Relaxed structures: CuAl2B6

Biaxial strain was applied to CuAl2B6 in the (001) plane. Positive strain is tensile. Indices refer to the conventional cell of the ordered crystal (C2/m). On the hexagonal axes of the simpler crystal in which Al and Cu aren't told apart, (001) is of the type {10-11}. The atoms and the rest of the lattice relaxed, so that the only stress is the imposed one.

CuAl2B6 (C2/m), -1.2% biaxial strain in the (001) plane, relaxed in PBEsol (VASP):
{"group": "C2/m", "cell": {"a": 8.155, "b": 2.968, "c": 6.212, "beta": 96.52}, "sites": [["Al", "4i", 0.1654, 0.5, 0.6765], ["B", "4i", 0.0587, 0, 0.3922], ["B", "4i", 0.1149, 0.5, 0.2819], ["B", "4i", 0.2228, 0.5, 0.0556], ["Cu", "2a", 0, 0, 0]]}

CuAl2B6 (C2/m), -2.4% biaxial strain in the (001) plane, relaxed in PBEsol (VASP):
{"group": "C2/m", "cell": {"a": 8.056, "b": 2.932, "c": 6.302, "beta": 96.12}, "sites": [["Al", "4i", 0.165, 0.5, 0.678], ["B", "4i", 0.0593, 0, 0.3936], ["B", "4i", 0.1156, 0.5, 0.2822], ["B", "4i", 0.2225, 0.5, 0.0556], ["Cu", "2a", 0, 0, 0]]}

CuAl2B6 (C2/m), -3.6% biaxial strain in the (001) plane, relaxed in PBEsol (VASP):
{"group": "C2/m", "cell": {"a": 7.957, "b": 2.896, "c": 6.385, "beta": 95.69}, "sites": [["Al", "4i", 0.1645, 0.5, 0.6791], ["B", "4i", 0.0598, 0, 0.3947], ["B", "4i", 0.1162, 0.5, 0.2822], ["B", "4i", 0.2223, 0.5, 0.0561], ["Cu", "2a", 0, 0, 0]]}

CuAl2B6 (C2/m), -3.6% biaxial strain in the (001) plane, other dimensions held, relaxed in PBEsol (VASP):
{"group": "C2/m", "cell": {"a": 7.957, "b": 2.896, "c": 6.13, "beta": 96.6}, "sites": [["Al", "4i", 0.1652, 0.5, 0.676], ["B", "4i", 0.0591, 0, 0.3931], ["B", "4i", 0.1154, 0.5, 0.2822], ["B", "4i", 0.2227, 0.5, 0.0557], ["Cu", "2a", 0, 0, 0]]}
